Computed properties of Ag3In4Sb (Pm)

The starting structure is that of In (P6_3/mmc), with 3/8 of the In replaced by Ag and 1/8 of the In replaced by Sb in one ordered arrangement.

We optimised the atoms and lattice with plane-wave PBEsol, keeping the symmetry. For comparison we relaxed it with the machine-learned potential MACE-MPA-0.

Computing times, on virtual CPUs of a shared Intel Xeon (Granite Rapids) server
Method | k-points | One run
PBEsol | 5×9×7 | 2.9 min on 2 CPUs
r2SCAN | 5×9×7 | 1.7 min on 2 CPUs
MACE-MPA-0 | n/a | under 1 s on 1 CPU
One run is the wall time to compute the 8-atom cell from scratch, at fixed geometry with those k-points, plus any analysis of its bands, orbitals and charges, which differs between methods.

The density of states is a broadened average over interpolated bands, and can be 20% or more from the value at the Fermi level itself.

Monoclinic, Pm (No. 6), with a = 5.647 Å, b = 4.449 Å, c = 7.303 Å, β = 91.8°
Ag 1a (0.476, 0, 0.687), 1b (0.763, 1/2, 0.815), 1b (0.973, 1/2, 0.188)
In 1b (0.269, 1/2, 0.892), 1a (0.248, 0, 0.285), 1b (0.591, 1/2, 0.426), 1a (0.698, 0, 0.073)
Sb 1a (0.982, 0, 0.635)

Method | Formation energy (eV/atom) | Bulk modulus (GPa) | Density of states within 0.4 eV of E_F (states/eV per atom) | Shear modulus (GPa)
PBEsol | 0.019 | 50 | 0.37 | 9
MACE-MPA-0 | 0.008 | 40 | n/a | 7

At 0 K, PBEsol finds no imaginary vibration at the zone centre, though MACE-MPA-0 finds a vibration that is very soft or unstable.